Relaxed structures: In6GaAs7

One point defect at a time was put into In6GaAs7: In vacancy (site 1 of 6); Ga interstitial. The perfect cell has 28 atoms. Its lattice was held, and the atoms relaxed.

In6GaAs7 (P1), relaxed in PBEsol (Quantum ESPRESSO):
28
Lattice="-7.0634 2.1311 0.0008 0 8.5244 0 1.2857 4.2622 -12.7286" pbc="T T T"
In 0.62 6.394 -11.387
In 0.62 10.656 -11.387
As -1.947 6.393 -10.849
As -1.947 10.655 -10.849
In -2.575 4.262 -9.443
In -2.575 8.524 -9.443
As -5.179 8.524 -9.083
As -5.179 12.786 -9.083
In -5.811 6.393 -7.686
In -5.811 10.656 -7.686
As -1.332 4.261 -7.11
As -1.332 8.523 -7.11
Ga -1.913 6.392 -5.903
Ga -1.913 10.655 -5.903
As -4.348 6.393 -5.49
As -4.348 10.656 -5.49
In -5.091 4.263 -4.138
In -5.091 8.525 -4.138
As -0.65 2.132 -3.785
As -0.65 6.394 -3.785
In -1.282 4.263 -2.37
In -1.282 8.526 -2.37
As -3.851 4.262 -1.821
As -3.851 8.524 -1.821
In -4.492 2.131 -0.428
In -4.492 6.393 -0.428
As -0.025 4.263 -0.056
As -0.025 8.525 -0.056

A neutral In vacancy (site 1 of 6) in In6GaAs7 (P1), 28-atom cell, relaxed in PBEsol (Quantum ESPRESSO):
27
Lattice="-7.0634 2.1311 0.0008 0 8.5244 0 1.2857 4.2622 -12.7286" pbc="T T T"
As 1.156 8.282 -12.564
As 1.207 4.568 -12.464
In 0.653 10.665 -11.468
As -1.5 6.407 -10.921
As -1.928 10.643 -10.842
In -2.636 8.404 -9.552
In -2.522 4.36 -9.531
As -5.339 8.445 -9.548
As -5.144 12.779 -9.122
In -5.779 10.514 -7.881
In -5.783 6.471 -7.802
As -1.327 8.497 -7.18
As -1.308 4.273 -7.123
Ga -1.895 6.403 -5.87
Ga -1.906 10.634 -5.929
As -4.377 10.627 -5.58
As -4.365 6.414 -5.522
In -5.121 4.246 -4.173
In -5.098 8.539 -4.11
As -0.69 2.129 -3.746
As -0.669 6.435 -3.674
In -1.259 4.26 -2.231
In -1.258 8.577 -2.15
As -3.881 4.25 -1.817
As -3.906 8.559 -1.74
In -4.61 6.375 -0.378
In -4.517 2.173 -0.247

A neutral Ga interstitial in In6GaAs7 (P1), 28-atom cell, relaxed in PBEsol (Quantum ESPRESSO):
29
Lattice="-7.0634 2.1311 0.0008 0 8.5244 0 1.2857 4.2622 -12.7286" pbc="T T T"
In 0.629 6.391 -11.458
In 0.642 10.654 -11.417
As -1.982 6.384 -10.901
As -1.916 10.665 -10.923
In -2.565 8.599 -9.474
In -2.606 12.707 -9.467
As -5.181 8.53 -9.078
As -5.19 12.777 -9.11
Ga -0.703 6.406 -8.528
In -5.752 6.325 -7.638
In -5.758 10.719 -7.609
As -1.338 4.206 -7.078
As -1.345 8.591 -7.051
Ga -1.916 6.387 -5.884
Ga -1.914 10.665 -5.817
As -4.336 6.391 -5.451
As -4.336 10.658 -5.42
In -5.105 4.267 -4.113
In -5.121 8.515 -4.136
As -0.661 6.39 -3.782
As -0.644 2.135 -3.73
In -1.284 4.272 -2.365
In -1.297 8.51 -2.379
As -3.857 8.517 -1.851
As -3.842 4.272 -1.829
In -4.526 2.126 -0.514
In -4.5 6.397 -0.473
As -0.015 4.276 -0.068
As -0.032 8.511 -0.078
